Au4Se4Br3Cl (P1)

Au4Se4Br3Cl was built from AuSCl (P-1) by replacing S by Se, then replacing 75% of the Cl by Br in an ordered pattern.

We optimised the atoms and lattice with plane-wave r2SCAN+D3(BJ). For comparison we relaxed it with the hybrid HSE06+D3(BJ) and rVV10.

Computing times, on virtual CPUs of a shared AMD EPYC server
Method | k-points | One run
r2SCAN+D3(BJ) | 4×4×3 | 3.7 min on 1 CPU
rVV10 | 4×4×3 | 2.2 min on 1 CPU
HSE06+D3(BJ) | 3×3×2 | 1.9 min on 2 CPUs
One run is the wall time to compute the 12-atom cell from scratch, at fixed geometry with those k-points, plus any analysis of its bands, orbitals and charges, which differs between methods. Semilocal runs correct the energies, forces and stresses of HSE06+D3(BJ) for a coarse k-mesh, and a single run's time leaves them out.

The formation energy's elemental references include the Br2 molecule. HSE06+D3(BJ): In tests on layered crystals, this functional made a layer's own lattice about 1% too small, and put the layers about 3% too close. The HSE06+D3(BJ) k-mesh is coarse, which can put its gap about 0.05 eV off.

The crystal is triclinic (P1). Its primitive cell in POSCAR format:
Au4Se4Br3Cl
1.0
1.3604 -5.9079 -0.0181
-4.3629 -3.137 -5.0445
5.6337 2.4848 -4.7293
Se Br Cl Au
4 3 1 4
Direct
0.6618 0.8655 0.969
0.1576 0.3625 0.4647
0.3415 0.1354 0.0331
0.8399 0.6327 0.534
0.218 0.6623 0.9765
0.7846 0.3368 0.0244
0.2855 0.8324 0.5279
0.7083 0.1771 0.4708
0.0019 0.9999 0.001
0.5003 0.4959 0.4982
0.7507 0.7518 0.2526
0.25 0.2477 0.7479

Band gap (eV): r2SCAN+D3(BJ) gives 0.54, HSE06+D3(BJ) gives 1.04, rVV10 gives 0.30
Formation energy (eV/atom): r2SCAN+D3(BJ) gives −0.242, HSE06+D3(BJ) gives −0.164, rVV10 gives −0.230
Volume per atom (Å³): r2SCAN+D3(BJ) gives 27.24, HSE06+D3(BJ) gives 26.20, rVV10 gives 28.07
Bulk modulus (GPa): HSE06+D3(BJ) gives 26, rVV10 gives 24

In r2SCAN+D3(BJ) the gap is indirect; the valence edge is mainly Br p, Au d, Au s and Se p; the conduction edge is mainly Br p, Se p and Au d.

At 0 K, r2SCAN+D3(BJ) finds no imaginary vibration at the zone centre.